Trigonal PbBi2TiO6 from first principles

The starting structure is that of BiFeO3 (R3c), with Fe replaced by equal parts of Pb and Ti in one ordered arrangement.

We optimised the atoms and lattice with plane-wave LDA in VASP, keeping the symmetry. We then ran the hybrid HSE06 (VASP) on the result. For comparison we relaxed it with the machine-learned potential MACE-MPA-0+D3(BJ).

Computing times, on virtual CPUs of a shared server
Method | k-points | One run
LDA (VASP) | 5×5×5 | 3 min on 1 CPU
r2SCAN (VASP) | 5×5×5 | 4.9 min on 1 CPU
HSE06 (VASP) | 3×3×3 | 3.3 min on 6 CPUs
MACE-MPA-0+D3(BJ) | n/a | under 1 s on 1 CPU
One run is the wall time to compute the 10-atom cell from scratch, at fixed geometry with those k-points, plus any analysis of its bands, orbitals and charges, which differs between methods.

The HSE06 k-mesh misses a band edge, which was reached by a step of 0.20 eV along the LDA bands. Spin-orbit coupling is left out of the properties listed below, though the crystal holds Bi and Pb. In LDA, the conduction edge lies off the points of symmetry and was only roughly located, which at times puts the electron mass 10% or more off.

Property | Method and value
Band gap (eV) | LDA gives 1.87, HSE06 gives 2.90
Formation energy (eV/atom) | LDA gives −2.014, MACE-MPA-0+D3(BJ) gives −1.896
Volume per atom (Å³) | LDA gives 14.33, MACE-MPA-0+D3(BJ) gives 15.13
Bulk modulus (GPa) | MACE-MPA-0+D3(BJ) gives 78
Harmonic-mean electron mass (m_e) | LDA gives 0.900
Harmonic-mean hole mass (m_e) | LDA gives 0.86

In LDA the gap is indirect; the valence edge is mainly O p. In GPAW, LDA gives a harmonic-mean electron mass of 0.822 m_e. With 7×7×7 k-points in place of 5×5×5, LDA gives a harmonic-mean electron mass of 0.822 m_e.

At 0 K, MACE-MPA-0+D3(BJ) finds it unstable, with imaginary vibration in a supercell of 80 atoms (down to 55i cm⁻¹).

Trigonal, R3 (No. 146, hexagonal axes), with a = 5.853 Å, c = 14.493 Å
O 9b (0.6542, 0.0725, 0.2146), 9b (0.4084, 0.0194, 0.0562)
Ti 3a (0, 0, 0.7801)
Pb 3a (0, 0, 0.2636)
Bi 3a (0, 0, 0.4932), 3a (0, 0, 0.9967)